NbFe4Au (F-43m)

NbFe4Au was modelled from ZrFe4Au (F-43m) by replacing Zr by Nb.

How was it computed?
The geometry is from r2SCAN (500 eV cutoff) under symmetry constraints. Values from the hybrid HSE06, PBEsol and the machine-learned potential MACE-MPA-0 follow a separate relaxation.

Computing times, on virtual CPUs of a shared Intel Xeon server
Method | k-points | One run
r2SCAN | 9×9×9 | 4.9 min on 1 CPU
PBEsol | 9×9×9 | 2 min on 1 CPU
r2SCAN+rVV10 | 9×9×9 | 3.3 min on 2 CPUs
HISS | 7×7×7 | 2.7 min on 8 CPUs
HSE06 | 7×7×7 | 1.8 min on 8 CPUs
MACE-MPA-0 | n/a | under 1 s on 1 CPU
PBEsol+DMFT (w2dynamics) | 16×16×16 | not given
One run is the wall time to compute the 6-atom cell from scratch, at fixed geometry with those k-points, plus any analysis of its bands, orbitals and charges, which differs between methods. DMFT's k-points and times are for primitive cells, which can have fewer atoms, and one run covers its bands and all the iterations of its loop.

r2SCAN tends to overstate a metal's moments. HSE06 tends to make a metal's bands too wide and its moments too large, so a GGA is often nearer to measurement. The density of states is a broadened average over interpolated bands, and can be 20% or more from the value at the Fermi level itself. The spins were started parallel, and another order may lie lower.

Where are the atoms?
The crystal is cubic, F-43m (No. 216), with a = 6.872 Å. Its sites are Fe 16e (0.126, 0.126, 0.626); Nb 4a (0, 0, 0); Au 4c (1/4, 1/4, 1/4).

What does the calculation predict?
Property | Method and value
Formation energy (eV/atom) | r2SCAN gives −0.028, HSE06 gives −0.017, PBEsol gives −0.142, MACE-MPA-0 gives −0.067
Spin moment per atom (μB) | r2SCAN gives 1.44, HSE06 gives 1.67, PBEsol gives 1.04
Volume per atom (Å³) | r2SCAN gives 13.52, HSE06 gives 14.12, PBEsol gives 12.56, MACE-MPA-0 gives 13.41
Bulk modulus (GPa) | PBEsol gives 232, MACE-MPA-0 gives 179
Density of states at E_F (states/eV per atom) | r2SCAN gives 0.84, HSE06 gives 0.28, PBEsol gives 0.56
Shear modulus (GPa) | PBEsol gives 116, MACE-MPA-0 gives 86
Debye temperature from elasticity (K) | PBEsol gives 458, MACE-MPA-0 gives 399

It has no band gap in r2SCAN, and the states at the Fermi level are mainly Fe d and Nb d. It has none in HISS or HSE06 either. Dynamical mean-field theory (PBEsol+DMFT in w2dynamics; U = 6.6 eV and J = 0.82 eV on Fe d; U = 3 eV and J = 0.48 eV on Nb d) describes the paramagnet at 600 K. Such results depend on U and J. The paramagnet is a metal whose quasiparticles are damped, so its mass enhancement is rough. It has a mass enhancement of 3.3 and unscreened d moments of up to 1.4 μB.

What is known of its stability?
At 0 K, r2SCAN finds no imaginary vibration at the zone centre.